Monoclinic BaSrH3I from first principles

This crystal was modelled from Ba2H3Br (P-3m1) by replacing 50% of the Ba by Sr in an ordered pattern, then replacing Br by I.

r2SCAN: meta-GGA DFT (our DFT code), gave the structure
HSE06: hybrid DFT (our DFT code), at the r2SCAN geometry
PBEsol: plane-wave DFT (our DFT code), relaxed for itself

Computing times, on virtual CPUs of a shared AMD EPYC server
Method | k-points | One run
r2SCAN (our DFT code) | 6×4×6 | 73 s on 1 CPU
PBEsol (our DFT code) | 6×4×6 | 48 s on 1 CPU
GLLB-SC (GPAW) | 6×4×6 | not given
HSE06 (our DFT code) | 3×2×3 | 42 s on 1 CPU
HISS+SOC (our DFT code) | 3×2×3 | 2.4 min on 2 CPUs
HSE06+BSE (VASP) | 6×4×6 | not given
One run is the wall time to compute the 12-atom cell from scratch, at fixed geometry with those k-points, plus any analysis of its bands, orbitals and charges, which differs between methods. The time of a method with +BSE in its name includes its semilocal bands and screening, but not the run whose gap it borrows.

Spin-orbit coupling is left out of the properties listed below, though the crystal holds I. The formation energy's elemental references include the I2 molecule.

The crystal is monoclinic (C2/m). Its primitive cell in POSCAR format:
BaSrH3I
1.0
-2.178 -3.7724 0
6.5909 -3.8053 -0.0306
-4.4099 0.0311 7.913
H I Ba Sr
6 2 2 2
Direct
0 0 0
0.5 0.5 0
0.4318 0.912 0.1363
0.9257 0.3962 0.1485
0.5682 0.088 0.8637
0.0743 0.6038 0.8515
0.2472 0.7409 0.5056
0.7528 0.2591 0.4944
0.0931 0.24 0.8137
0.9069 0.76 0.1863
0.588 0.7484 0.824
0.412 0.2516 0.176

Property | Method and value
Band gap (eV) | r2SCAN gives 2.61, HSE06 gives 2.97, PBEsol gives 1.93
Formation energy (eV/atom) | r2SCAN gives −1.070, PBEsol gives −0.974
Volume per atom (Å³) | r2SCAN gives 21.82, PBEsol gives 20.66
Mean static permittivity | r2SCAN gives 11.9, PBEsol gives 11.7
Bulk modulus (GPa) | PBEsol gives 33
Harmonic-mean electron mass (m_e) | r2SCAN gives 0.709

In r2SCAN the gap is indirect; the valence edge is mainly H s. GLLB-SC in the program GPAW disagrees on the band gap, giving 4.61 eV. MN12-L in the program VASP has no result, as it failed a test of convergence. Excitons were added by the Bethe-Salpeter equation (HSE06+BSE, in VASP), on r2SCAN bands moved rigidly to the gap of HSE06. The equation's k-mesh and limited bands can put its refractive index 5% off, or 10% near the absorption edge. HSE06's gap is often 1 to 3 eV too narrow in a wide-gap crystal, and about 1 eV in a thin film, which puts the excitons too low by as much, and an index up to 15% too high. In HSE06+BSE, the mean refractive index at 589 nm is 2.33.

At 0 K, r2SCAN finds no imaginary vibration at the zone centre.